Relaxed structures: TiRuNiAl

In TiRuNiAl, one Ru atom in 8 was replaced by Ir or Au. All runs used one cell of 32 atoms, in which the atoms and the lattice relaxed.

TiRuNiAl (Pmmm), relaxed in r2SCAN:
{"group": "Pmmm", "cell": {"a": 3.094, "b": 4.082, "c": 4.19}, "sites": [["Al", "1a", 0, 0, 0], ["Ni", "1f", 0.5, 0.5, 0], ["Ru", "1d", 0.5, 0, 0.5], ["Ti", "1g", 0, 0.5, 0.5]]}

TiRuNiAl (Pmmm), relaxed in PBEsol:
{"group": "Pmmm", "cell": {"a": 3.075, "b": 4.061, "c": 4.187}, "sites": [["Al", "1a", 0, 0, 0], ["Ni", "1f", 0.5, 0.5, 0], ["Ru", "1d", 0.5, 0, 0.5], ["Ti", "1g", 0, 0.5, 0.5]]}

TiRuNiAl (Pmmm), relaxed in r2SCAN+rVV10:
{"group": "Pmmm", "cell": {"a": 3.088, "b": 4.072, "c": 4.179}, "sites": [["Al", "1a", 0, 0, 0], ["Ni", "1f", 0.5, 0.5, 0], ["Ru", "1d", 0.5, 0, 0.5], ["Ti", "1g", 0, 0.5, 0.5]]}

Ir substituting for Ru in TiRuNiAl (Pmmm), 1 in 8, relaxed in r2SCAN:
{"group": "Immm", "cell": {"a": 8.218, "b": 8.407, "c": 12.292}, "sites": [["Al", "8l", 0, 0.2496, 0.1246], ["Al", "8l", 0, 0.2505, 0.3748], ["Ir", "2d", 0, 0.5, 0], ["Ni", "8k", 0.25, 0.25, 0.25], ["Ni", "8n", 0.249, 0.25, 0.5], ["Ru", "2a", 0, 0, 0], ["Ru", "2b", 0, 0.5, 0.5], ["Ru", "2c", 0, 0, 0.5], ["Ru", "4i", 0, 0, 0.2497], ["Ru", "4j", 0, 0.5, 0.2491], ["Ti", "8m", 0.2467, 0, 0.3739], ["Ti", "8m", 0.2495, 0.5, 0.3755]]}

Ir substituting for Ru in TiRuNiAl (Pmmm), 1 in 8, relaxed in PBEsol:
{"group": "Immm", "cell": {"a": 8.177, "b": 8.403, "c": 12.214}, "sites": [["Al", "8l", 0, 0.2496, 0.1247], ["Al", "8l", 0, 0.2505, 0.3747], ["Ir", "2d", 0, 0.5, 0], ["Ni", "8k", 0.25, 0.25, 0.25], ["Ni", "8n", 0.249, 0.2497, 0.5], ["Ru", "2a", 0, 0, 0], ["Ru", "2b", 0, 0.5, 0.5], ["Ru", "2c", 0, 0, 0.5], ["Ru", "4i", 0, 0, 0.2496], ["Ru", "4j", 0, 0.5, 0.2491], ["Ti", "8m", 0.2465, 0, 0.3738], ["Ti", "8m", 0.2495, 0.5, 0.3755]]}

Ir substituting for Ru in TiRuNiAl (Pmmm), 1 in 8, relaxed in r2SCAN+rVV10:
{"group": "Immm", "cell": {"a": 8.197, "b": 8.385, "c": 12.265}, "sites": [["Al", "8l", 0, 0.2496, 0.1246], ["Al", "8l", 0, 0.2505, 0.3748], ["Ir", "2d", 0, 0.5, 0], ["Ni", "8k", 0.25, 0.25, 0.25], ["Ni", "8n", 0.2491, 0.2499, 0.5], ["Ru", "2a", 0, 0, 0], ["Ru", "2b", 0, 0.5, 0.5], ["Ru", "2c", 0, 0, 0.5], ["Ru", "4i", 0, 0, 0.2497], ["Ru", "4j", 0, 0.5, 0.2491], ["Ti", "8m", 0.2467, 0, 0.3739], ["Ti", "8m", 0.2495, 0.5, 0.3755]]}

Au substituting for Ru in TiRuNiAl (Pmmm), 1 in 8, relaxed in r2SCAN:
{"group": "Immm", "cell": {"a": 8.322, "b": 8.474, "c": 12.181}, "sites": [["Al", "8l", 0, 0.2465, 0.1257], ["Al", "8l", 0, 0.2524, 0.3738], ["Au", "2d", 0, 0.5, 0], ["Ni", "8k", 0.25, 0.25, 0.25], ["Ni", "8n", 0.2418, 0.2545, 0.5], ["Ru", "2a", 0, 0, 0], ["Ru", "2b", 0, 0.5, 0.5], ["Ru", "2c", 0, 0, 0.5], ["Ru", "4i", 0, 0, 0.2501], ["Ru", "4j", 0, 0.5, 0.2462], ["Ti", "8m", 0.239, 0, 0.3723], ["Ti", "8m", 0.2476, 0.5, 0.3757]]}

Au substituting for Ru in TiRuNiAl (Pmmm), 1 in 8, relaxed in PBEsol:
{"group": "Immm", "cell": {"a": 8.283, "b": 8.47, "c": 12.094}, "sites": [["Al", "8l", 0, 0.2476, 0.3738], ["Al", "8l", 0, 0.2534, 0.1256], ["Au", "2a", 0, 0, 0], ["Ni", "8k", 0.25, 0.25, 0.25], ["Ni", "8n", 0.2424, 0.2455, 0.5], ["Ru", "2b", 0, 0.5, 0.5], ["Ru", "2c", 0, 0, 0.5], ["Ru", "2d", 0, 0.5, 0], ["Ru", "4i", 0, 0, 0.2461], ["Ru", "4j", 0, 0.5, 0.25], ["Ti", "8m", 0.2387, 0.5, 0.3722], ["Ti", "8m", 0.2476, 0, 0.3756]]}

Au substituting for Ru in TiRuNiAl (Pmmm), 1 in 8, relaxed in r2SCAN+rVV10:
{"group": "Immm", "cell": {"a": 8.302, "b": 8.452, "c": 12.149}, "sites": [["Al", "8l", 0, 0.2466, 0.1257], ["Al", "8l", 0, 0.2524, 0.3738], ["Au", "2d", 0, 0.5, 0], ["Ni", "8k", 0.25, 0.25, 0.25], ["Ni", "8n", 0.2419, 0.2543, 0.5], ["Ru", "2a", 0, 0, 0], ["Ru", "2b", 0, 0.5, 0.5], ["Ru", "2c", 0, 0, 0.5], ["Ru", "4i", 0, 0, 0.2501], ["Ru", "4j", 0, 0.5, 0.2461], ["Ti", "8m", 0.2391, 0, 0.3724], ["Ti", "8m", 0.2477, 0.5, 0.3757]]}
